Relaxed structures: Sc2AlN3

In Sc2AlN3, one Sc atom in 8 (site 2 of 3) was replaced by Ti or Hf. All runs used one cell of 24 atoms, in which the atoms and the lattice relaxed.

Ti substituting for Sc (site 2 of 3) in Sc2AlN3 (P2/m), 1 in 8, relaxed in PBE (VASP):
{"group": "C2/m", "cell": {"a": 10.73, "b": 6.159, "c": 9.237, "beta": 125.06}, "sites": [["Al", "8j", 0.2488, 0.2496, 0.3321], ["N", "4h", 0, 0.2481, 0.5], ["N", "4i", 0.2436, 0.5, 0.1738], ["N", "4i", 0.2488, 0, 0.4989], ["N", "4i", 0.2493, 0.5, 0.8206], ["N", "8j", 0.0061, 0.2566, 0.1669], ["Sc", "2a", 0, 0, 0], ["Sc", "4e", 0.25, 0.25, 0], ["Sc", "4i", 0.0031, 0, 0.3367], ["Sc", "4i", 0.0042, 0.5, 0.3376], ["Ti", "2b", 0, 0.5, 0]]}

Hf substituting for Sc (site 2 of 3) in Sc2AlN3 (P2/m), 1 in 8, relaxed in PBE (VASP):
{"group": "C2/m", "cell": {"a": 10.812, "b": 6.21, "c": 9.312, "beta": 125.2}, "sites": [["Al", "8j", 0.2494, 0.2466, 0.6655], ["Hf", "2a", 0, 0, 0], ["N", "4h", 0, 0.2507, 0.5], ["N", "4i", 0.2484, 0, 0.1774], ["N", "4i", 0.2494, 0, 0.8201], ["N", "4i", 0.2497, 0.5, 0.4988], ["N", "8j", 0.0059, 0.2481, 0.17], ["Sc", "2b", 0, 0.5, 0], ["Sc", "4e", 0.25, 0.25, 0], ["Sc", "4i", 0.0034, 0, 0.3388], ["Sc", "4i", 0.0038, 0.5, 0.3382]]}
